Relaxed structures: InP

The crystal structure of InP was changed from zinc blende to wurtzite, NiAs type or rocksalt. The composition was held, and the atoms and the lattice relaxed within each structure's symmetry.

InP (P63/mmc), relaxed in PBE (VASP):
{"group": "P6_3/mmc", "cell": {"a": 3.884, "c": 6.616}, "sites": [["In", "2a", 0, 0, 0], ["P", "2c", "1/3", "2/3", 0.25]]}
